Relaxed structures: Ca3NTe

One point defect at a time was put into Ca3NTe: Ca vacancy; Te vacancy; N interstitial. The perfect cell has 40 atoms. Its lattice was held, and the atoms relaxed.

Ca3NTe (Pm-3m), relaxed in r2SCAN (VASP):
{"group": "Pm-3m", "cell": {"a": 4.855}, "sites": [["Ca", "3c", 0, 0.5, 0.5], ["N", "1b", 0.5, 0.5, 0.5], ["Te", "1a", 0, 0, 0]]}

Ca3NTe (Pm-3m), relaxed in PBEsol (VASP):
{"group": "Pm-3m", "cell": {"a": 4.813}, "sites": [["Ca", "3c", 0, 0.5, 0.5], ["N", "1b", 0.5, 0.5, 0.5], ["Te", "1a", 0, 0, 0]]}

A neutral Ca vacancy in Ca3NTe (Pm-3m), 40-atom cell, relaxed in r2SCAN (VASP):
{"group": "P4/mmm", "cell": {"a": 9.711, "c": 9.711}, "sites": [["Ca", "1b", 0, 0, 0.5], ["Ca", "1c", 0.5, 0.5, 0], ["Ca", "1d", 0.5, 0.5, 0.5], ["Ca", "2e", 0, 0.5, 0.5], ["Ca", "2f", 0, 0.5, 0], ["Ca", "8s", 0, 0.2414, 0.233], ["Ca", "8t", 0.2492, 0.5, 0.2519], ["N", "2g", 0, 0, 0.2639], ["N", "2h", 0.5, 0.5, 0.2514], ["N", "4i", 0, 0.5, 0.2483], ["Te", "4j", 0.2558, 0.2558, 0], ["Te", "4k", 0.2499, 0.2499, 0.5]]}

A neutral Ca vacancy in Ca3NTe (Pm-3m), 40-atom cell, relaxed in PBEsol (VASP):
{"group": "P4/mmm", "cell": {"a": 9.627, "c": 9.627}, "sites": [["Ca", "1b", 0, 0, 0.5], ["Ca", "1c", 0.5, 0.5, 0], ["Ca", "1d", 0.5, 0.5, 0.5], ["Ca", "2e", 0, 0.5, 0.5], ["Ca", "2f", 0, 0.5, 0], ["Ca", "8s", 0, 0.2417, 0.2334], ["Ca", "8t", 0.2492, 0.5, 0.252], ["N", "2g", 0, 0, 0.2636], ["N", "2h", 0.5, 0.5, 0.2514], ["N", "4i", 0, 0.5, 0.2483], ["Te", "4j", 0.256, 0.256, 0], ["Te", "4k", 0.2497, 0.2497, 0.5]]}

A neutral Te vacancy in Ca3NTe (Pm-3m), 40-atom cell, relaxed in r2SCAN (VASP):
{"group": "Pm-3m", "cell": {"a": 9.711}, "sites": [["Ca", "12i", 0, 0.2455, 0.2455], ["Ca", "12j", 0.2489, 0.2489, 0.5], ["N", "8g", 0.2518, 0.2518, 0.2518], ["Te", "1b", 0.5, 0.5, 0.5], ["Te", "3c", 0, 0.5, 0.5], ["Te", "3d", 0, 0, 0.5]]}

A neutral Te vacancy in Ca3NTe (Pm-3m), 40-atom cell, relaxed in PBEsol (VASP):
{"group": "Pm-3m", "cell": {"a": 9.627}, "sites": [["Ca", "12i", 0, 0.2465, 0.2465], ["Ca", "12j", 0.2488, 0.2488, 0.5], ["N", "8g", 0.2515, 0.2515, 0.2515], ["Te", "1b", 0.5, 0.5, 0.5], ["Te", "3c", 0, 0.5, 0.5], ["Te", "3d", 0, 0, 0.5]]}

A neutral N interstitial in Ca3NTe (Pm-3m), 40-atom cell, relaxed in r2SCAN (VASP):
{"group": "P4/mmm", "cell": {"a": 9.711, "c": 9.711}, "sites": [["Ca", "4l", 0, 0.2528, 0], ["Ca", "4m", 0, 0.2485, 0.5], ["Ca", "4n", 0.2665, 0.5, 0], ["Ca", "4o", 0.2521, 0.5, 0.5], ["Ca", "8r", 0.2499, 0.2499, 0.2497], ["N", "1c", 0.5, 0.5, 0], ["N", "4j", 0.2461, 0.2461, 0], ["N", "4k", 0.248, 0.248, 0.5], ["Te", "2g", 0, 0, 0.2501], ["Te", "2h", 0.5, 0.5, 0.282], ["Te", "4i", 0, 0.5, 0.2512]]}

A neutral N interstitial in Ca3NTe (Pm-3m), 40-atom cell, relaxed in PBEsol (VASP):
{"group": "P4/mmm", "cell": {"a": 9.627, "c": 9.627}, "sites": [["Ca", "4l", 0, 0.2526, 0], ["Ca", "4m", 0, 0.2491, 0.5], ["Ca", "4n", 0.2643, 0.5, 0], ["Ca", "4o", 0.2517, 0.5, 0.5], ["Ca", "8r", 0.2498, 0.2498, 0.2497], ["N", "1c", 0.5, 0.5, 0], ["N", "4j", 0.2462, 0.2462, 0], ["N", "4k", 0.2482, 0.2482, 0.5], ["Te", "2g", 0, 0, 0.2503], ["Te", "2h", 0.5, 0.5, 0.2777], ["Te", "4i", 0, 0.5, 0.2509]]}
